Orthorhombic GdCu8As2P3 from first principles

The starting structure is that of EuCo8P5 (Pmmn), with Eu replaced by Gd, the P on one of its sites replaced by As, and Co replaced by Cu.

VASP relaxed the atoms and the lattice in PBE+U, with PBE PAW potentials (P, Cu, As, Gd), a 520 eV cutoff, Gaussian smearing of 0.1 eV, U = 6 eV on Gd f and 7×3×3 k-points along the computed cell's own vectors. The spins are collinear and spin–orbit coupling is left out, so no moment has an orbital part. An atom's moment is the part within a sphere round it, so the atoms' moments needn't add up to the cell's. In a test, a search of spin orders like the one below ended with antiparallel spins for three in four known antiferromagnets, and with parallel ones for seven in eight ferromagnets.

Computing times, on virtual CPUs of a shared server
Method | k-points | Work | Runs | Total CPU time
PBE+U (VASP) | 7×3×3 | 1 cell of 28 atoms, relaxed | 7 | 19 h
A total includes any relaxation, mostly from another method's geometry, and further runs for band edges, spin states, other properties or references, whose cells and meshes can differ.

A machine-learned potential finds that the relaxed structure, once disturbed, distorts and gains about 9 meV per atom or more. The PBE+U formation energy is against the pure elements, each relaxed by the same method, and has no fitted corrections. In a test on known compounds, such values lay typically 0.05 eV per atom from measured enthalpies, and over 0.18 in one case of ten. It doesn't show whether the crystal is stable against other compounds.

Net spin moment of the 28-atom cell: PBE+U gives 14.09 μB
Formation energy: PBE+U gives −0.190 eV/atom
Volume: PBE+U gives 15.23 Å³ per atom

In PBE+U the state given has parallel spins, and no gap or one of under 0.1 eV. Its spins started with sizes of 7 μB on Gd. The crystal was first relaxed from a start with parallel spins, and one other pattern of signs was then tried at that geometry. The first state is the one given. The other had antiparallel spins that cancel, and lay within 1 meV per atom of Gd of it, above or below. So small a difference leaves the true order open. The relaxation kept the symmetry of the atoms and their starting spins. Any distortions of under 0.02 Å were then averaged out.

The crystal is orthorhombic, Pmmn (No. 59, origin choice 1), with a = 3.840 Å, b = 10.834 Å, c = 10.252 Å. These and the sites are of the conventional cell, and the computed one has 28 atoms.

Element | Site | Position | Spin moment in PBE+U (μB)
P | 4e | 0, 0.3356, 0.6483 | −0.02
P | 2a | 0, 0, 0.6529 | 0.00
Cu | 4e | 0, 0.1633, 0.4993 | −0.01
Cu | 2b | 0, 1/2, 0.4806 | 0.00
Cu | 4e | 0, 0.2486, 0.8511 | −0.01
Cu | 2a | 0, 0, 0.8795 | 0.00
Cu | 4e | 0, 0.3171, 0.3042 | −0.01
As | 4e | 0, 0.3729, 0.0466 | −0.01
Gd | 2a | 0, 0, 0.2295 | 6.90